Relaxed structures: Al5GaPAs2Sb3

In Al5GaPAs2Sb3, every As atom was replaced by N or Bi. Each began in the structure of Al5GaPAs2Sb3, and the atoms and the lattice relaxed within its symmetry.

Al5GaPAs2Sb3 (Cm), relaxed in r2SCAN (VASP):
{"group": "Cm", "cell": {"a": 13.809, "b": 4.164, "c": 11.783, "beta": 115.2}, "sites": [["Al", "2a", 0.1679, 0.5, 0.8187], ["Al", "2a", 0.1788, 0.5, 0.3329], ["Al", "2a", 0.3336, 0, 0.1871], ["Al", "2a", 0.3425, 0, 0.6749], ["Al", "2a", 0.4879, 0.5, 0.9875], ["As", "2a", 0.3329, 0.5, 0.7846], ["As", "2a", 0.4979, 0, 0.6219], ["Ga", "2a", 0.4896, 0.5, 0.4977], ["P", "2a", 0.3356, 0.5, 0.2978], ["Sb", "2a", 0.1676, 0, 0.4622], ["Sb", "2a", 0.1678, 0, 0.9576], ["Sb", "2a", 0.4978, 0, 0.1271]]}

Al5GaPAs2Sb3 (Cm), relaxed in SG4 (VASP):
{"group": "Cm", "cell": {"a": 13.751, "b": 4.147, "c": 11.731, "beta": 115.2}, "sites": [["Al", "2a", 0.1677, 0.5, 0.8186], ["Al", "2a", 0.1795, 0.5, 0.3328], ["Al", "2a", 0.3335, 0, 0.188], ["Al", "2a", 0.3427, 0, 0.6747], ["Al", "2a", 0.4873, 0.5, 0.9872], ["As", "2a", 0.3323, 0.5, 0.7837], ["As", "2a", 0.498, 0, 0.6213], ["Ga", "2a", 0.4894, 0.5, 0.4977], ["P", "2a", 0.3365, 0.5, 0.298], ["Sb", "2a", 0.1672, 0, 0.4622], ["Sb", "2a", 0.168, 0, 0.9583], ["Sb", "2a", 0.4978, 0, 0.1275]]}

Al5GaPN2Sb3 (Cm), relaxed in PBEsol (VASP):
{"group": "Cm", "cell": {"a": 12.459, "b": 3.837, "c": 10.937, "beta": 113.71}, "sites": [["Al", "2a", 0.1656, 0.5, 0.3345], ["Al", "2a", 0.1761, 0.5, 0.7676], ["Al", "2a", 0.3265, 0, 0.1924], ["Al", "2a", 0.3711, 0, 0.6975], ["Al", "2a", 0.4569, 0.5, 0.9324], ["Ga", "2a", 0.4889, 0.5, 0.5561], ["N", "2a", 0.0048, 0.5, 0.6512], ["N", "2a", 0.3348, 0.5, 0.7618], ["P", "2a", 0.3469, 0.5, 0.326], ["Sb", "2a", 0.1687, 0, 0.935], ["Sb", "2a", 0.1689, 0, 0.4915], ["Sb", "2a", 0.4909, 0, 0.104]]}

Al5GaPN2Sb3 (Cm), relaxed in SG4 (VASP):
{"group": "Cm", "cell": {"a": 12.397, "b": 3.819, "c": 10.895, "beta": 113.49}, "sites": [["Al", "2a", 0.166, 0.5, 0.3345], ["Al", "2a", 0.1761, 0.5, 0.7647], ["Al", "2a", 0.3249, 0, 0.1923], ["Al", "2a", 0.3717, 0, 0.6993], ["Al", "2a", 0.4561, 0.5, 0.9317], ["Ga", "2a", 0.488, 0.5, 0.5574], ["N", "2a", 0.0045, 0.5, 0.6512], ["N", "2a", 0.3354, 0.5, 0.7606], ["P", "2a", 0.3483, 0.5, 0.3269], ["Sb", "2a", 0.1689, 0, 0.9342], ["Sb", "2a", 0.1692, 0, 0.4929], ["Sb", "2a", 0.4909, 0, 0.1043]]}

Al5GaPBi2Sb3 (Cm), relaxed in PBEsol (VASP):
{"group": "Cm", "cell": {"a": 14.268, "b": 4.311, "c": 12.215, "beta": 115.08}, "sites": [["Al", "2a", 0.1632, 0.5, 0.8395], ["Al", "2a", 0.1846, 0.5, 0.3298], ["Al", "2a", 0.3259, 0, 0.6587], ["Al", "2a", 0.3363, 0, 0.1873], ["Al", "2a", 0.4996, 0.5, 0.01], ["Bi", "2a", 0.3328, 0.5, 0.794], ["Bi", "2a", 0.497, 0, 0.6138], ["Ga", "2a", 0.4892, 0.5, 0.4743], ["P", "2a", 0.3347, 0.5, 0.2879], ["Sb", "2a", 0.0019, 0.5, 0.137], ["Sb", "2a", 0.1653, 0, 0.4461], ["Sb", "2a", 0.1693, 0, 0.9716]]}

Al5GaPBi2Sb3 (Cm), relaxed in SG4 (VASP):
{"group": "Cm", "cell": {"a": 14.228, "b": 4.301, "c": 12.178, "beta": 115.06}, "sites": [["Al", "2a", 0.1629, 0.5, 0.8396], ["Al", "2a", 0.1852, 0.5, 0.3297], ["Al", "2a", 0.3256, 0, 0.6584], ["Al", "2a", 0.3363, 0, 0.1877], ["Al", "2a", 0.4997, 0.5, 0.0105], ["Bi", "2a", 0.3329, 0.5, 0.7943], ["Bi", "2a", 0.4971, 0, 0.6136], ["Ga", "2a", 0.4889, 0.5, 0.4735], ["P", "2a", 0.3347, 0.5, 0.2873], ["Sb", "2a", 0.002, 0.5, 0.1377], ["Sb", "2a", 0.1652, 0, 0.4456], ["Sb", "2a", 0.1695, 0, 0.9721]]}
